Relaxed structures: Al3GaN4

Shear strain was applied to Al3GaN4 between [1-100] and [0001]. The strain is the decrease of the right angle between them, in hundredths of a radian. Only the atoms relaxed in the strained cells.

Al3GaN4 (P3m1), +1.5% shear strain between [1-100] and [0001], relaxed in PBE (VASP):
{"group": "Cm", "cell": {"a": 5.456, "b": 3.15, "c": 20.321, "beta": 90.86}, "sites": [["Al", "2a", 0, 0, 0.8758], ["Al", "2a", 0.0002, 0, 0.3759], ["Al", "2a", 0.001, 0, 0.6221], ["Al", "2a", 0.3329, 0, 0.2527], ["Al", "2a", 0.3339, 0, 0.9989], ["Al", "2a", 0.3339, 0, 0.499], ["Ga", "2a", 0.0008, 0, 0.1262], ["Ga", "2a", 0.3345, 0, 0.7494], ["N", "2a", 0.3325, 0, 0.8472], ["N", "2a", 0.3326, 0, 0.3468], ["N", "2a", 0.3329, 0, 0.0929], ["N", "2a", 0.3335, 0, 0.593], ["N", "2a", 0.4987, 0.5, 0.2241], ["N", "2a", 0.4996, 0.5, 0.9699], ["N", "2a", 0.4996, 0.5, 0.4699], ["N", "2a", 0.4999, 0.5, 0.7161]]}

Al3GaN4 (P3m1), +3% shear strain between [1-100] and [0001], relaxed in PBE (VASP):
{"group": "Cm", "cell": {"a": 5.457, "b": 3.15, "c": 20.323, "beta": 91.72}, "sites": [["Al", "2a", 0.0001, 0, 0.8758], ["Al", "2a", 0.0003, 0, 0.3759], ["Al", "2a", 0.0021, 0, 0.6221], ["Al", "2a", 0.3325, 0, 0.2527], ["Al", "2a", 0.3345, 0, 0.9989], ["Al", "2a", 0.3345, 0, 0.499], ["Ga", "2a", 0.0016, 0, 0.1263], ["Ga", "2a", 0.3357, 0, 0.7494], ["N", "2a", 0.3318, 0, 0.8472], ["N", "2a", 0.3318, 0, 0.3467], ["N", "2a", 0.3326, 0, 0.0929], ["N", "2a", 0.3337, 0, 0.593], ["N", "2a", 0.4974, 0.5, 0.2241], ["N", "2a", 0.4992, 0.5, 0.9699], ["N", "2a", 0.4992, 0.5, 0.4699], ["N", "2a", 0.4998, 0.5, 0.7161]]}

Al3GaN4 (P3m1), +4.5% shear strain between [1-100] and [0001], relaxed in PBE (VASP):
{"group": "Cm", "cell": {"a": 5.457, "b": 3.15, "c": 20.326, "beta": 92.58}, "sites": [["Al", "2a", 0, 0, 0.8758], ["Al", "2a", 0.0005, 0, 0.3759], ["Al", "2a", 0.0032, 0, 0.6221], ["Al", "2a", 0.3321, 0, 0.2527], ["Al", "2a", 0.3349, 0, 0.9989], ["Al", "2a", 0.3351, 0, 0.4991], ["Ga", "2a", 0.0025, 0, 0.1263], ["Ga", "2a", 0.3369, 0, 0.7494], ["N", "2a", 0.331, 0, 0.8472], ["N", "2a", 0.3312, 0, 0.3467], ["N", "2a", 0.3323, 0, 0.0929], ["N", "2a", 0.334, 0, 0.593], ["N", "2a", 0.496, 0.5, 0.224], ["N", "2a", 0.4986, 0.5, 0.9699], ["N", "2a", 0.4988, 0.5, 0.4699], ["N", "2a", 0.4996, 0.5, 0.7161]]}
